Crystal record: Zr2AuAg (P4mm)

The starting structure is a calculated one from the Open Quantum Materials Database.

How was it computed?
Structure relaxed by r2SCAN in our DFT code. Relaxed separately: PBEsol (our DFT code).

Computing times, on virtual CPUs of a shared AMD EPYC server
Method | k-points | One run
r2SCAN (our DFT code) | 10×10×5 | 34 s on 1 CPU
PBEsol (our DFT code) | 10×10×5 | 25 s on 1 CPU
rSCAN (GPAW) | 10×10×5 | not given
TM (VASP) | 10×10×5 | not given
HSE06 (our DFT code) | 8×8×4 | 73 s on 2 CPUs
RPA@r2SCAN (VASP) | n/a | not given
One run is the wall time to compute the 4-atom cell from scratch, at fixed geometry with those k-points, plus any analysis of its bands, orbitals and charges, which differs between methods. The RPA's time for a cell covers about twenty starts of its program, on the primitive cell and several k-meshes, which count as one run.

The plasma energy is the unscreened one, from the bands' slopes on the Fermi surface, which was sampled on a fine grid of its own, and not on the k-mesh. It is not the plasmon's energy, which is shifted by transitions between bands. Among metals that have been measured, Drude fits to optical data mostly come within 10% of such values for simple and noble metals. They are up to about 40% lower for transition metals and their compounds, and lower still for strongly correlated ones. The mean over directions is a root mean square. Spin-orbit coupling can matter with Au: in tests on metals with 5d elements, it lowered the plasma energy by 5% typically and 17% at most. The resistivity is only the part that phonons cause in a perfect, ordered crystal, by the Boltzmann equation with harmonic phonons and no thermal expansion. In tests, half of 74 compounds measured 1.1 to 2 times r2SCAN's value, or 1.2 to 2.1 times PBEsol's, in part from their defects. A quarter measured more, carbides often several times as much, and a few about a third less than was computed. Spin-orbit coupling is left out, and can matter with Au: in tests with Ta, W, Re, Ir and Pt, leaving it out put the resistivity 4 to 36% low. The mean over directions is the inverse of the mean conductivity, and is near a polycrystal's value.

Where are the atoms?
The crystal is tetragonal (P4mm). Its primitive cell in extended XYZ format, in Å:
4
Lattice="3.5112 0 0 0 3.5112 0 0 0 6.4686" pbc="T T T"
Zr 0 0 6.456
Zr 1.756 1.756 1.897
Ag 0 0 3.439
Au 1.756 1.756 4.986

What does the calculation predict?
Formation energy (eV/atom): r2SCAN gives −0.374, PBEsol gives −0.373
Volume per atom (Å³): r2SCAN gives 19.94, PBEsol gives 19.33
Resistivity from phonons at 300 K (mean over directions), in μΩ cm: r2SCAN gives 16.7, PBEsol gives 14.9
Drude plasma energy (mean over directions), in eV: r2SCAN gives 4.35, PBEsol gives 4.42

It has no band gap in r2SCAN. It has none in HSE06 either.

What is known of its stability?
At 0 K, r2SCAN finds no imaginary vibration in a supercell of 128 atoms. The RPA's numerical error is about 5 meV per atom in a crystal with a clear gap and 15 in one without, or at times three times that, so it doesn't resolve smaller differences. In RPA@r2SCAN (VASP), at the r2SCAN geometry, this crystal's formation energy from the elements is −0.348 eV/atom.